Relaxed structures: CdHg3S2TeSe

The Se and Te atoms of CdHg3S2TeSe were arranged in different patterns on the sites that they share. All patterns used one cell of 16 atoms with 4 of these sites, and the atoms and the lattice relaxed.

CdHg3S2TeSe (Imm2), Imm2 order with 100% unlike pairs, relaxed in PBEsol (VASP):
{"group": "Imm2", "cell": {"a": 8.615, "b": 8.632, "c": 12.207}, "sites": [["Cd", "4d", 0, 0.2611, 0.9892], ["Hg", "4c", 0.244, 0.5, 0.2604], ["Hg", "4c", 0.2463, 0.5, 0.7598], ["Hg", "4d", 0, 0.2592, 0.4908], ["S", "8e", 0.2493, 0.2501, 0.8757], ["Se", "2b", 0, 0.5, 0.1249], ["Se", "2b", 0, 0.5, 0.6265], ["Te", "2a", 0, 0, 0.1216], ["Te", "2a", 0, 0, 0.6241]]}

CdHg3S2TeSe (Imm2), Imm2 order with 50% unlike pairs, relaxed in r2SCAN (VASP):
{"group": "Imm2", "cell": {"a": 8.702, "b": 8.715, "c": 12.285}, "sites": [["Cd", "4d", 0, 0.2383, 0.9888], ["Hg", "4c", 0.2456, 0.5, 0.2654], ["Hg", "4c", 0.2491, 0.5, 0.7545], ["Hg", "4d", 0, 0.2553, 0.4911], ["S", "8e", 0.2492, 0.2516, 0.8758], ["Se", "2a", 0, 0, 0.1245], ["Se", "2b", 0, 0.5, 0.6245], ["Te", "2a", 0, 0, 0.6269], ["Te", "2b", 0, 0.5, 0.1213]]}

CdHg3S2TeSe (Imm2), Imm2 order with 50% unlike pairs, relaxed in PBEsol (VASP):
{"group": "Imm2", "cell": {"a": 8.622, "b": 8.634, "c": 12.198}, "sites": [["Cd", "4d", 0, 0.2614, 0.9888], ["Hg", "4c", 0.2464, 0, 0.2655], ["Hg", "4c", 0.2494, 0, 0.7548], ["Hg", "4d", 0, 0.2438, 0.491], ["S", "8e", 0.2495, 0.2483, 0.8757], ["Se", "2a", 0, 0, 0.6248], ["Se", "2b", 0, 0.5, 0.1247], ["Te", "2a", 0, 0, 0.1212], ["Te", "2b", 0, 0.5, 0.6264]]}
